Relaxed structures: Zr3Fe4Sb2

One point defect at a time was put into Zr3Fe4Sb2: Zr-on-Fe antisite (9-fold site); Zr vacancy. The perfect cell has 27 atoms. Its lattice was held, and the atoms relaxed.

Zr3Fe4Sb2 (P31m), relaxed in PBEsol (VASP):
{"group": "P31m", "cell": {"a": 6.569, "c": 3.937}, "sites": [["Fe", "1a", 0, 0, 0.0003], ["Fe", "3c", 0, 0.788, 0.5001], ["Sb", "2b", "1/3", "2/3", 0.4999], ["Zr", "3c", 0, 0.3709, 0.9999]]}

A neutral Zr-on-Fe antisite (9-fold site) in Zr3Fe4Sb2 (P31m), 27-atom cell, spin-polarized, relaxed in PBEsol (VASP):
{"group": "R3m", "cell": {"a": 11.378, "c": 11.81}, "sites": [["Fe", "3a", 0, 0, 0.3332], ["Fe", "3a", 0, 0, 0.6603], ["Fe", "9b", 0.0701, 0.1402, 0.4971], ["Fe", "9b", 0.0724, 0.1447, 0.1722], ["Fe", "9b", 0.0782, 0.1564, 0.819], ["Sb", "18c", 0.006, 0.3381, 0.1706], ["Zr", "3a", 0, 0, 0.979], ["Zr", "9b", 0.1948, 0.3896, 0.6763], ["Zr", "9b", 0.2077, 0.4154, 0.9995], ["Zr", "9b", 0.209, 0.4181, 0.3374]]}

A neutral Zr vacancy in Zr3Fe4Sb2 (P31m), 27-atom cell, spin-polarized, relaxed in PBEsol (VASP) (doubtful):
26
Lattice="3.2845 5.689 -3.9366 3.2845 -5.689 -3.9366 -6.5691 0 -3.9366" pbc="T T T"
Fe -0.65 -1.244 -9.778
Fe 1.385 0 -9.763
Fe -0.65 1.244 -9.778
Zr 1.316 -2.212 -7.964
Zr 1.316 2.212 -7.964
Zr -2.427 0 -7.949
Fe 0.063 0 -7.779
Zr 4.247 0 -7.795
Zr -2.107 -3.499 -7.744
Zr -2.107 3.499 -7.744
Sb 0.121 -3.958 -6.014
Fe -0.682 -1.306 -5.997
Fe 1.477 0 -5.968
Fe -0.682 1.306 -5.997
Sb 0.121 3.958 -6.014
Sb 3.339 -1.957 -5.935
Sb 3.339 1.957 -5.935
Sb -3.322 -1.737 -5.802
Sb -3.322 1.737 -5.802
Zr 1.158 -1.941 -4.016
Fe -0.742 0 -4.007
Zr 1.158 1.941 -4.016
Fe -6.455 0 -3.88
Fe 1.295 0 -1.988
Fe -0.655 -1.224 -1.903
Fe -0.655 1.224 -1.903
